Relaxed structures: AgCuAu2Sn2

Films of AgCuAu2Sn2 with (100) faces were cut to different thicknesses. Each has the bulk's composition, and bare surfaces. Indices refer to the conventional cell of the ordered crystal (Immm). On the tetragonal axes of the simpler crystal in which Cu and Ag aren't told apart, (100) is of the type {100}. The in-plane lattice was held at the bulk's, and all atoms relaxed.

The (100) surface of AgCuAu2Sn2 (Immm), 4.0 Å film, relaxed in PBE (Quantum ESPRESSO):
12
Lattice="13.7799 0 0 0 4.2828 0 0 0 15.0118" pbc="T T F"
Sn 1.691 2.141 5.74
Sn 12.089 2.141 5.74
Cu 0 0 6.509
Ag 6.89 0 6.905
Au 2.577 0 7.286
Au 11.202 0 7.286
Au 4.313 2.141 7.726
Au 9.467 2.141 7.726
Ag 0 2.141 8.107
Cu 6.89 2.141 8.503
Sn 5.199 0 9.272
Sn 8.581 0 9.272

The (100) surface of AgCuAu2Sn2 (Immm), 6.0 Å film, relaxed in PBE (Quantum ESPRESSO):
18
Lattice="13.7799 0 0 0 4.2828 0 0 0 17.0237" pbc="T T F"
Ag 6.89 0 6.575
Sn 2.174 2.141 6.553
Sn 11.605 2.141 6.553
Cu 0 0 6.715
Au 4.962 2.141 6.654
Au 8.818 2.141 6.654
Au 1.945 0 8.512
Sn 4.653 0 8.512
Sn 9.126 0 8.512
Au 11.834 0 8.512
Ag 0 2.141 8.512
Cu 6.89 2.141 8.512
Cu 0 0 10.309
Ag 6.89 0 10.449
Au 4.962 2.141 10.37
Au 8.818 2.141 10.37
Sn 2.174 2.141 10.47
Sn 11.605 2.141 10.47

The (100) surface of AgCuAu2Sn2 (Immm), 8.0 Å film, relaxed in PBE (Quantum ESPRESSO):
24
Lattice="13.7799 0 0 0 4.2828 0 0 0 19.0355" pbc="T T F"
Ag 6.89 0 6.494
Sn 1.841 2.141 6.588
Au 4.739 2.141 6.583
Au 9.041 2.141 6.583
Sn 11.939 2.141 6.588
Cu 0 0 6.696
Cu 6.89 2.141 8.153
Sn 4.491 0 8.373
Sn 9.289 0 8.373
Au 1.777 0 8.667
Au 12.003 0 8.667
Ag 0 2.141 9.095
Ag 6.89 0 9.94
Au 5.113 2.141 10.368
Au 8.666 2.141 10.368
Sn 2.399 2.141 10.663
Sn 11.381 2.141 10.663
Cu 0 0 10.882
Cu 6.89 2.141 12.339
Sn 5.049 0 12.448
Sn 8.731 0 12.448
Au 2.151 0 12.453
Au 11.629 0 12.453
Ag 0 2.141 12.542
